Relaxed structures: Mn3Al2Ge

In Mn3Al2Ge, every Ge atom was replaced by Si or Sn. Each began in the structure of Mn3Al2Ge, and the atoms and the lattice relaxed within its symmetry.

Mn3Al2Ge (Cmmm), spin-polarized, relaxed in rVV10 (our DFT code):
{"group": "Cmmm", "cell": {"a": 3.84, "b": 11.526, "c": 3.581}, "sites": [["Al", "4j", 0, 0.1691, 0.5], ["Ge", "2c", 0, 0.5, 0.5], ["Mn", "2a", 0, 0, 0], ["Mn", "4i", 0, 0.3343, 0]]}

Mn3Al2Ge (Cmmm), spin-polarized, relaxed in r2SCAN (our DFT code):
{"group": "Cmmm", "cell": {"a": 3.79, "b": 11.389, "c": 3.697}, "sites": [["Al", "4j", 0, 0.1679, 0.5], ["Ge", "2c", 0, 0.5, 0.5], ["Mn", "2a", 0, 0, 0], ["Mn", "4i", 0, 0.3335, 0]]}

Mn3Al2Si (Cmmm), spin-polarized, relaxed in rVV10 (our DFT code):
{"group": "Cmmm", "cell": {"a": 3.83, "b": 11.411, "c": 3.46}, "sites": [["Al", "4j", 0, 0.1672, 0.5], ["Mn", "2a", 0, 0, 0], ["Mn", "4i", 0, 0.339, 0], ["Si", "2c", 0, 0.5, 0.5]]}

Mn3Al2Sn (Cmmm), spin-polarized, relaxed in rVV10 (our DFT code):
{"group": "Cmmm", "cell": {"a": 3.951, "b": 11.839, "c": 3.722}, "sites": [["Al", "4j", 0, 0.1733, 0.5], ["Mn", "2a", 0, 0, 0], ["Mn", "4i", 0, 0.3278, 0], ["Sn", "2c", 0, 0.5, 0.5]]}

Mn3Al2Sn (Cmmm), spin-polarized, relaxed in r2SCAN (our DFT code) (doubtful):
{"group": "Cmmm", "cell": {"a": 3.977, "b": 11.931, "c": 3.854}, "sites": [["Al", "4j", 0, 0.1728, 0.5], ["Mn", "2a", 0, 0, 0], ["Mn", "4i", 0, 0.3279, 0], ["Sn", "2c", 0, 0.5, 0.5]]}

Mn3Al2Si (Cmmm), held on the lattice of Mn3Al2Ge, spin-polarized, relaxed in PBEsol (VASP):
{"group": "Cmmm", "cell": {"a": 3.799, "b": 11.391, "c": 3.503}, "sites": [["Al", "4j", 0, 0.1666, 0.5], ["Mn", "2a", 0, 0, 0], ["Mn", "4i", 0, 0.3392, 0], ["Si", "2c", 0, 0.5, 0.5]]}

Mn3Al2Si (Cmmm), held on the lattice of Mn3Al2Ge, spin-polarized, relaxed in rVV10 (our DFT code):
{"group": "Cmmm", "cell": {"a": 3.84, "b": 11.526, "c": 3.581}, "sites": [["Al", "4j", 0, 0.1667, 0.5], ["Mn", "2a", 0, 0, 0], ["Mn", "4i", 0, 0.3383, 0], ["Si", "2c", 0, 0.5, 0.5]]}

Mn3Al2Si (Cmmm), held on the lattice of Mn3Al2Ge, spin-polarized, relaxed in r2SCAN (our DFT code):
{"group": "Cmmm", "cell": {"a": 3.79, "b": 11.389, "c": 3.697}, "sites": [["Al", "4j", 0, 0.1654, 0.5], ["Mn", "2a", 0, 0, 0], ["Mn", "4i", 0, 0.3366, 0], ["Si", "2c", 0, 0.5, 0.5]]}
